Relaxed structures: GaAl3As4

The Al and Ga atoms of GaAl3As4 were arranged in different patterns on the sites that they share. All patterns used one cell of 16 atoms with 8 of these sites, and the atoms and the lattice relaxed.

GaAl3As4 (Cm), Cm order with 42% unlike pairs, relaxed in PBEsol (VASP):
{"group": "Cm", "cell": {"a": 13.313, "b": 4.015, "c": 6.953, "beta": 100.04}, "sites": [["Al", "2a", 0.2503, 0, 0.7497], ["Al", "2a", 0.4998, 0, 0.4997], ["Al", "2a", 0.4999, 0.5, 0.0004], ["As", "2a", 0.1874, 0.5, 0.5624], ["As", "2a", 0.1875, 0, 0.0625], ["As", "2a", 0.4373, 0.5, 0.3126], ["As", "2a", 0.4378, 0, 0.8127], ["Ga", "2a", 0.25, 0.5, 0.25]]}

GaAl3As4 (Cm), Cm order with 46% unlike pairs, relaxed in PBEsol (VASP):
{"group": "Cm", "cell": {"a": 13.907, "b": 8.03, "c": 6.952, "beta": 109.47}, "sites": [["Al", "2a", 0.2496, 0, 0.5003], ["Al", "2a", 0.4994, 0.5, 0.9998], ["Al", "4b", 0.2496, 0.2499, 0.0003], ["Al", "4b", 0.4995, 0.2496, 0.5003], ["As", "2a", 0.1869, 0, 0.1248], ["As", "2a", 0.1871, 0.5, 0.1255], ["As", "2a", 0.4369, 0.5, 0.6246], ["As", "2a", 0.4371, 0, 0.6257], ["As", "4b", 0.187, 0.2501, 0.6253], ["As", "4b", 0.437, 0.2499, 0.1253], ["Ga", "2a", 0.2493, 0.5, 0.5001], ["Ga", "2a", 0.4997, 0, 0.0006]]}

GaAl3As4 (Pm), relaxed in PBEsol (VASP):
{"group": "Pm", "cell": {"a": 6.952, "b": 4.015, "c": 6.953, "beta": 109.47}, "sites": [["Al", "1a", 0.0008, 0, 0.0003], ["Al", "1a", 0.4997, 0, 0.4992], ["Al", "1b", 0.0004, 0.5, 0.4996], ["As", "1a", 0.1251, 0, 0.3749], ["As", "1a", 0.6254, 0, 0.8746], ["As", "1b", 0.1251, 0.5, 0.8747], ["As", "1b", 0.6252, 0.5, 0.3749], ["Ga", "1b", 0.5002, 0.5, 0.9998]]}

GaAl3As4 (Cc), relaxed in PBEsol (VASP):
{"group": "Cc", "cell": {"a": 13.908, "b": 8.029, "c": 6.953, "beta": 109.48}, "sites": [["Al", "4a", 0.1248, 0.125, 0.5001], ["Al", "4a", 0.3743, 0.3748, 0.5001], ["Al", "4a", 0.3744, 0.1248, 0.0004], ["As", "4a", 0.0619, 0.1252, 0.1247], ["As", "4a", 0.062, 0.3749, 0.6256], ["As", "4a", 0.312, 0.375, 0.1253], ["As", "4a", 0.3121, 0.125, 0.6255], ["Ga", "4a", 0.1246, 0.3755, 0.0004]]}
